Monoclinic In2Ga2TeSe2S from first principles

This crystal was modelled from In4TeSe2S (Cm; itself made from InSe by substitution) by replacing 50% of the In by Ga in an ordered pattern.

r2SCAN+D3(BJ): meta-GGA DFT (our DFT code), gave the structure
HSE06+D3(BJ): hybrid DFT (our DFT code), relaxed for itself
rVV10: plane-wave DFT (our DFT code), relaxed for itself
SevenNet-0+D3(BJ): machine-learned potential, relaxed for itself

Computing times, on virtual CPUs of a shared AMD EPYC server
Method | k-points | One run
r2SCAN+D3(BJ) (our DFT code) | 6×4×6 | 2.4 min on 1 CPU
r2SCAN+D3(BJ) (VASP) | 6×4×6 | not given
rVV10 (our DFT code) | 6×4×6 | 91 s on 1 CPU
r2SCAN+rVV10 (our DFT code) | 6×4×6 | 98 s on 1 CPU
DD-PBE0 (VASP) | 4×2×4 | not given
HSE06+D3(BJ) (our DFT code) | 4×3×4 | 1.7 min on 2 CPUs
SevenNet-0+D3(BJ) | n/a | under 1 s on 1 CPU
One run is the wall time to compute the 8-atom cell from scratch, at fixed geometry with those k-points, plus any analysis of its bands, orbitals and charges, which differs between methods. One run of DD-PBE0 (VASP) leaves out the run for its permittivity. Semilocal runs correct the energies, forces and stresses of HSE06+D3(BJ) (our DFT code) for a coarse k-mesh, and a single run's time leaves them out.

Spin-orbit coupling is left out of the properties listed below, though the crystal holds Te. The formation energy's elemental references include the S8 molecule. HSE06+D3(BJ) (our DFT code): In tests on layered crystals, this functional made a layer's own lattice about 1% too small, and put the layers about 3% too close. The HSE06+D3(BJ) k-mesh is coarse, which can put its gap about 0.05 eV off.

The crystal is monoclinic (Cm). Its primitive cell in fractional coordinates:
a, b, c = 3.916, 6.794, 8.687 Å; α, β, γ = 98.17°, 103.03°, 90°
S 0.7282 0.9228 0.4563
Se 0.2355 0.4058 0.471
Se 0.4347 0.8016 0.8693
Ga 0.1723 0.0547 0.3445
Ga 0.5021 0.5104 0.0042
In 0.0163 0.9935 0.0325
In 0.6581 0.5595 0.3162
Te 0.9261 0.3093 0.8521

At 0 K, r2SCAN+D3(BJ) finds no imaginary vibration at the zone centre. Its r2SCAN+D3(BJ) energy of mixing from In4TeSe2S and Ga4TeSe2S in the Cm structure is +13 meV/atom.

Property | r2SCAN+D3(BJ) | HSE06+D3(BJ) | rVV10 | SevenNet-0+D3(BJ)
Band gap (eV) | 1.00 | 1.28 | 0.25 | n/a
Formation energy (eV/atom) | −0.607 | −0.569 | −0.474 | −0.484
Volume per atom (Å³) | 27.85 | 26.46 | 28.88 | 27.34
Bulk modulus (GPa) | n/a | 32 | 27 | 25
Harmonic-mean electron mass (m_e) | 0.184 | 0.168 | n/a | n/a
Harmonic-mean hole mass (m_e) | 0.36 | 0.31 | n/a | n/a

In r2SCAN+D3(BJ) the gap is direct.